Crystal record: LiMnN (Pmn21)

LiMnN was derived from LiFeN (Pmn21) by replacing Fe by Mn.

How was it computed?
VASP relaxed the cell in PBEsol, with PBE PAW potentials (Li_sv, N, Mn_pv), a 520 eV cutoff, Gaussian smearing of 0.1 eV. That geometry also served for r2SCAN (Quantum ESPRESSO). A copy was also relaxed with the machine-learned potential SevenNet-0.

Computing times, on virtual CPUs of a shared Intel Xeon server
Method | k-points | One run
PBEsol (VASP) | 13×8×9 | not given
r2SCAN (Quantum ESPRESSO) | 13×8×9 | 8.5 min on 16 CPUs
HSE06 (VASP) | 8×5×5 | not given
SevenNet-0 | n/a | under 1 s on 1 CPU
PBEsol+DMFT (w2dynamics) | 18×12×10 | not given
One run is the wall time to compute the 6-atom cell from scratch, at fixed geometry with those k-points, plus any analysis of its bands, orbitals and charges, which differs between methods. DMFT's k-points and times are for primitive cells, which can have fewer atoms, and one run covers its bands and all the iterations of its loop.

The formation energy's elemental references include antiferromagnetic fcc Mn. The density of states is a broadened average over interpolated bands, and can be 20% or more from the value at the Fermi level itself. Bulk LiMnN was computed with parallel spins. At its relaxed geometry under PBEsol, the lower of two antiparallel starts ends within 15 meV per magnetic atom, so the true order is left open.

Where are the atoms?
{"space_group": "Pmn21 (No. 31)", "abc_angstrom": [2.762, 4.705, 4.363], "angles": [90, 90, 90], "sites": [["Li", "2a", 0, 0.0042, 0.0004], ["N", "2a", 0, 0.7203, 0.3443], ["Mn", "2a", 0, 0.4885, 0.6778]]}

What does the calculation predict?
Property | PBEsol | SevenNet-0 | r2SCAN
Formation energy (eV/atom) | −0.577 | −0.510 | n/a
Spin moment per atom (μB) | 0.30 | n/a | 0.37
Volume per atom (Å³) | 9.45 | 9.58 | n/a
Bulk modulus (GPa) | n/a | 96 | n/a
Density of states at E_F (states/eV per atom) | 0.31 | n/a | 0.31

It has no band gap in PBEsol, and the states at the Fermi level are mainly Mn d. r2SCAN-L in the program VASP has no result, as it failed a test of convergence. Dynamical mean-field theory (PBEsol+DMFT in w2dynamics; U = 6.8 eV and J = 0.76 eV on Mn d; a static U of 6 eV on N p) describes the paramagnet at 600 K. Such results depend on U and J, and some true Mott insulators stay metals. The paramagnet is a metal whose quasiparticles are damped, so its mass enhancement is rough. It has a mass enhancement of 3.1 and unscreened d moments of up to 1.2 μB.

What is known of its stability?
At 0 K, SevenNet-0 finds no imaginary vibration in a supercell of 48 atoms.